Crystal record: Li2CS3 (P21/m)

Li2CS3 was derived from Ag2CO3 (P21/m) by replacing O by S, then replacing Ag by Li.

How was it computed?
r2SCAN+D3(BJ): meta-GGA DFT, gave the structure
HSE06+D3(BJ): hybrid DFT, relaxed for itself
rVV10: plane-wave DFT, relaxed for itself

Computing times, on virtual CPUs of a shared AMD EPYC server
Method | k-points | One run
r2SCAN+D3(BJ) | 7×3×5 | 79 s on 1 CPU
rVV10 | 7×3×5 | 45 s on 1 CPU
r2SCAN | 7×3×5 | 41 s on 1 CPU
HISS | 4×2×3 | 75 s on 1 CPU
HSE06+D3(BJ) | 4×2×3 | 66 s on 1 CPU
One run is the wall time to compute the 12-atom cell from scratch, at fixed geometry with those k-points, plus any analysis of its bands, orbitals and charges, which differs between methods. Semilocal runs correct the energies, forces and stresses of HSE06+D3(BJ) for a coarse k-mesh, and a single run's time leaves them out.

The formation energy's elemental references include diamond-cubic C and the S8 molecule. HSE06+D3(BJ): In tests on layered crystals, this functional made a layer's own lattice about 1% too small, and put the layers about 3% too close. The HSE06+D3(BJ) k-mesh is coarse, which can put its gap about 0.05 eV off.

What does the calculation predict?
Property | Method and value
Band gap (eV) | r2SCAN+D3(BJ) gives 1.56, HSE06+D3(BJ) gives 2.23, rVV10 gives 1.26
Formation energy (eV/atom) | r2SCAN+D3(BJ) gives −0.630, HSE06+D3(BJ) gives −0.616, rVV10 gives −0.617
Volume per atom (Å³) | r2SCAN+D3(BJ) gives 19.23, HSE06+D3(BJ) gives 18.40, rVV10 gives 19.62
Bulk modulus (GPa) | rVV10 gives 26

In r2SCAN+D3(BJ) the gap is indirect; the valence edge is mainly S p; the conduction edge is mainly C p and S p.

What is known of its stability?
At 0 K, r2SCAN+D3(BJ) finds no imaginary vibration at the zone centre.

Where are the atoms?
The crystal is monoclinic (P21/m). Its primitive cell in extended XYZ format, in Å:
12
Lattice="3.9624 0 -0.2434 0 11.207 0 -0.6237 0 5.2336" pbc="T T T"
C 2.898 8.405 3.608
C 0.441 2.802 1.382
S 0.538 8.405 -0.011
S 2.8 2.802 5.001
S 0.92 1.319 2.119
S 2.418 9.888 2.872
S 2.418 6.923 2.872
S 0.92 4.284 2.119
Li 0.344 6.59 1.517
Li 2.995 4.617 3.474
Li 2.995 0.986 3.474
Li 0.344 10.221 1.517